Crystal record: Li2TlAsSe2S2 (Fmm2)

Li2TlAsSe2S2 was built from Li2TlAsS4 (I-42m) by replacing 50% of the S by Se in an ordered pattern.

We optimised the atoms and lattice with plane-wave PBEsol in VASP, keeping the symmetry. For comparison we relaxed it with the hybrid HSE06 (VASP) and the machine-learned potential SevenNet-0.

Computing times, on virtual CPUs of a shared AMD EPYC server
Method | k-points | One run
PBEsol (VASP) | 5×5×5 | not given
r2SCAN (GPAW) | 5×5×5 | 4.1 min on 2 CPUs
MS-PBEl (VASP) | 5×5×5 | not given
HSE06 (VASP) | 3×3×3 | not given
SCAN0 (VASP) | 3×3×3 | not given
SevenNet-0 | n/a | under 1 s on 1 CPU
One run is the wall time to compute the 8-atom cell from scratch, at fixed geometry with those k-points, plus any analysis of its bands, orbitals and charges, which differs between methods. Semilocal runs correct the energies, forces and stresses of HSE06 (VASP) and SCAN0 (VASP) for a coarse k-mesh, and a single run's time leaves them out.

Spin-orbit coupling is left out of the properties listed below, though the crystal holds Tl. The formation energy's elemental references include the S8 molecule. The HSE06 k-mesh is coarse, which can put its gap about 0.05 eV off.

Band gap (eV): PBEsol gives 0.98, HSE06 gives 1.98
Formation energy (eV/atom): PBEsol gives −0.597, HSE06 gives −0.688, SevenNet-0 gives −0.620
Volume per atom (Å³): PBEsol gives 22.78, HSE06 gives 24.28, SevenNet-0 gives 24.45
Bulk modulus (GPa): PBEsol gives 27, SevenNet-0 gives 20
Harmonic-mean electron mass (m_e): PBEsol gives 0.674, HSE06 gives 0.902
Harmonic-mean hole mass (m_e): PBEsol gives 0.44

In PBEsol the gap is indirect; the valence edge is mainly Se p, S p and Tl s; the conduction edge is mainly Se p, As s and S p. In GPAW, PBEsol gives a harmonic-mean electron mass of 0.616 m_e. r2SCAN in the program GPAW disagrees on the harmonic-mean electron mass, giving 1.593 m_e. SCAN0 typically makes a semiconductor's gap 0.7 eV too wide. The hybrid SCAN0 in the program VASP disagrees on the band gap, giving 3.03 eV.

At 0 K, PBEsol finds no imaginary vibration at the zone centre, though local-orbital LDA in the program SIESTA finds almost no stiffness against one strain.

Orthorhombic, Fmm2 (No. 42), with a = 9.369 Å, b = 9.712 Å, c = 8.012 Å
Li 8b (1/4, 1/4, 0.282)
Se 8c (0, 0.296, 0.146)
S 8d (0.192, 0, 0.334)
As 4a (0, 0, 0.489)
Tl 4a (0, 0, 0.988)